Computed properties of Zr2CoNiSi2 (R-3m)

This crystal was derived from Ta2CoNiSi2 (R-3m; itself made from NiSi2 by substitution) by replacing Ta by Zr.

Structure relaxed by r2SCAN in our DFT code. Relaxed separately: the hybrid HSE06 (our DFT code) and PBEsol (our DFT code).

Computing times, on virtual CPUs of a shared AMD EPYC server
Method | k-points | One run
r2SCAN (our DFT code) | 12×12×12 | 1.9 min on 1 CPU
PBEsol (our DFT code) | 12×12×12 | 95 s on 1 CPU
MGGAC (VASP) | 12×12×12 | not given
r2SCAN+rVV10 (our DFT code) | 12×12×12 | 65 s on 1 CPU
HSE06 (our DFT code) | 10×10×10 | 2.6 min on 12 CPUs
RPA@r2SCAN (VASP) | n/a | not given
PBEsol+DMFT (w2dynamics) | 10×10×10 | not given
One run is the wall time to compute the 6-atom cell from scratch, at fixed geometry with those k-points, plus any analysis of its bands, orbitals and charges, which differs between methods. The RPA's time for a cell covers about twenty starts of its program, on the primitive cell and several k-meshes, which count as one run. DMFT's k-points and times are for primitive cells, which can have fewer atoms, and one run covers its bands and all the iterations of its loop.

A machine-learned potential finds that this structure, once disturbed, distorts and gains at least 18 meV per atom. The properties listed below are for a state with no moment on Co or Ni. HSE06 tends to make a metal's bands too wide and its moments too large, so a GGA is often nearer to measurement. The density of states is a broadened average over interpolated bands, and can be 20% or more from the value at the Fermi level itself.

The crystal is trigonal (R-3m). Its primitive cell in POSCAR format:
Zr2CoNiSi2
1.0
3.8443 0 0
-1.9222 -3.3293 0
0 2.2195 -7.813
Si Co Ni Zr
2 1 1 2
Direct
0.637 0.274 0.9111
0.363 0.726 0.0889
0 0 0
0.5 0 0.5
0.8892 0.7785 0.6677
0.1108 0.2215 0.3323

At 0 K, PBEsol finds no imaginary vibration at the zone centre, though the machine-learned potential PET-OMat-S finds it unstable, with imaginary vibration in a supercell of 24 atoms (down to 84i cm⁻¹). The RPA's numerical error is about 5 meV per atom in a crystal with a clear gap and 15 in one without, or at times three times that, so it doesn't resolve smaller differences. Its formation energies count from magnetic elements whose own energies can be 0.1 to 0.2 eV per atom off. In RPA@r2SCAN (VASP), at the r2SCAN geometry, this crystal's formation energy from the elements is −0.236 eV/atom.

Property | r2SCAN | HSE06 | PBEsol
Formation energy (eV/atom) | −0.314 | −0.247 | −0.382
Volume per atom (Å³) | 16.67 | 16.52 | 16.38
Bulk modulus (GPa) | n/a | n/a | 146
Density of states at E_F (states/eV per atom) | 0.71 | 0.53 | 0.77
Shear modulus (GPa) | n/a | n/a | 43
Debye temperature from elasticity (K) | n/a | n/a | 355

It has no band gap in r2SCAN. It has none in HSE06 either. Dynamical mean-field theory (PBEsol+DMFT in w2dynamics; U = 7.3 eV and J = 0.88 eV on Co d; U = 8.5 eV and J = 0.93 eV on Ni d) describes the paramagnet at 600 K. Such results depend on U and J. The paramagnet is a Fermi liquid. It has a mass enhancement of 1.1 and no large unscreened d moment.